Relaxed structures: TaVO5

Shear strain was applied to TaVO5 between [100] and [010]. The strain is the decrease of the right angle between them, in hundredths of a radian. Indices refer to the conventional cell of the ordered crystal (P21/m). Only the atoms relaxed in the strained cells.

TaVO5 (P21/m), +3.6% shear strain between [100] and [010], relaxed in PBE+D3(BJ) (VASP) (doubtful: the cells may differ in a second way, such as a distortion that only some of them made, so their differences needn't come from the stated change):
{"group": "P-1", "cell": {"a": 3.754, "b": 6.477, "c": 6.998, "alpha": 89.55, "beta": 89.98, "gamma": 87.94}, "sites": [["O", "2i", 0.2405, 0.0282, 0.3094], ["O", "2i", 0.2444, 0.2503, 0.7925], ["O", "2i", 0.2495, 0.4714, 0.1798], ["O", "2i", 0.2562, 0.8562, 0.9667], ["O", "2i", 0.275, 0.6828, 0.5145], ["Ta", "2i", 0.2416, 0.2087, 0.0933], ["V", "2i", 0.2762, 0.7461, 0.2955]]}
